Crystal record: La3SiI5 (P-1)

La3SiI5 was modelled from La3CI5 (P-1) by replacing C by Si.

Structure relaxed by PBEsol in the program VASP. Also run on that structure: the hybrid HSE06@PBE (GPAW). Relaxed separately: the machine-learned potential PET-OMAD-S.

Computing times, on virtual CPUs of a shared Intel Xeon server
Method | k-points | One run
PBEsol (VASP) | 3×3×2 | not given
HSE06@PBE (GPAW) | 2×1×1 | 2.7 min on 6 CPUs
PET-OMAD-S | n/a | under 1 s on 1 CPU
One run is the wall time to compute the 18-atom cell from scratch, at fixed geometry with those k-points, plus any analysis of its bands, orbitals and charges, which differs between methods.

Spin-orbit coupling is left out of the properties listed below, though the crystal holds I. The formation energy's elemental references include the I2 molecule.

The crystal is triclinic (P-1). Its primitive cell in POSCAR format:
La3SiI5
1.0
8.3363 -0.0125 0.0151
-2.6359 9.4143 -0.1276
-1.2806 -3.5036 9.1251
Si I La
2 10 6
Direct
0.1322 0.0451 0.0649
0.8678 0.9549 0.9351
0.143 0.7136 0.62
0.8949 0.6198 0.1772
0.1051 0.3802 0.8228
0.7418 0.9206 0.53
0.2582 0.0794 0.47
0.6406 0.5103 0.7022
0.4558 0.8233 0.0828
0.857 0.2864 0.38
0.3594 0.4897 0.2978
0.5442 0.1767 0.9172
0.5516 0.8124 0.7594
0.0201 0.7068 0.9128
0.1156 0.0451 0.7627
0.9799 0.2932 0.0872
0.8844 0.9549 0.2373
0.4484 0.1876 0.2406

Property | PBEsol | HSE06@PBE | PET-OMAD-S
Band gap (eV) | 0.34 | 0.78 | n/a
Formation energy (eV/atom) | −1.455 | n/a | −1.302
Volume per atom (Å³) | 39.58 | n/a | 39.08
Bulk modulus (GPa) | n/a | n/a | 12

In PBEsol the gap is nearly direct; the valence edge is mainly La d; the conduction edge is mainly La d and La f. PBEsol in the program GPAW has no result, as it didn't converge within the allowed steps. LDA in the program GPAW has no result, as it didn't converge within the allowed steps.

At 0 K, PET-OMAD-S finds no imaginary vibration in a supercell of 36 atoms.